Ca2Rh3Li (R-3m)

Ca2Rh3Li was modelled from Ca2Rh3Zn (R-3m) by replacing Zn by Li.

How was it computed?
Structure relaxed by r2SCAN in our DFT code. Also run on that structure: PBEsol+SOC (VASP). Relaxed separately: the hybrid HSE06 (our DFT code) and PBEsol (our DFT code).

Computing times, on virtual CPUs of a shared AMD EPYC server
Method | k-points | One run
r2SCAN (our DFT code) | 9×9×9 | 79 s on 1 CPU
PBEsol (our DFT code) | 9×9×9 | 50 s on 1 CPU
PBEsol+SOC (VASP) | 9×9×9 | not given
r2SCAN+D3(BJ) (our DFT code) | 9×9×9 | 45 s on 1 CPU
HSE06 (our DFT code) | 7×7×7 | 42 s on 8 CPUs
One run is the wall time to compute the 6-atom cell from scratch, at fixed geometry with those k-points, plus any analysis of its bands, orbitals and charges, which differs between methods.

r2SCAN tends to overstate a metal's moments. HSE06 tends to make a metal's bands too wide and its moments too large, so a GGA is often nearer to measurement. The density of states is a broadened average over interpolated bands, and can be 20% or more from the value at the Fermi level itself. Bulk Ca2Rh3Li was computed with parallel spins. At its relaxed geometry under PBEsol, one antiparallel start ends within 15 meV per magnetic atom, so the true order is left open. That test may not hold for r2SCAN, which finds much larger moments.

Where are the atoms?
data_Ca2Rh3Li
_symmetry_space_group_name_H-M 'R-3m'
_symmetry_Int_Tables_number 166
_cell_length_a 5.322
_cell_length_b 5.322
_cell_length_c 13.055
_cell_angle_alpha 90
_cell_angle_beta 90
_cell_angle_gamma 120
loop_
_atom_site_label
_atom_site_fract_x
_atom_site_fract_y
_atom_site_fract_z
Ca1 0 0 0.3801
Li1 0 0 0
Rh1 0 0.5 0.5

What does the calculation predict?
Formation energy (eV/atom): r2SCAN gives −0.370, HSE06 gives −0.424, PBEsol gives −0.304
Spin moment per atom (μB): r2SCAN gives 0.16, HSE06 gives 0.25, PBEsol gives 0.12, PBEsol+SOC gives 0.10
Volume per atom (Å³): r2SCAN gives 17.79, HSE06 gives 18.02, PBEsol gives 17.33
Bulk modulus (GPa): HSE06 gives 87, PBEsol gives 96
Density of states at E_F (states/eV per atom): r2SCAN gives 0.62, HSE06 gives 0.26, PBEsol gives 0.87, PBEsol+SOC gives 0.88
Shear modulus (GPa): HSE06 gives 37, PBEsol gives 32

It has no band gap in r2SCAN, and the states at the Fermi level are mainly Rh d. It has none in HSE06 either.

What is known of its stability?
At 0 K, r2SCAN finds no imaginary vibration at the zone centre.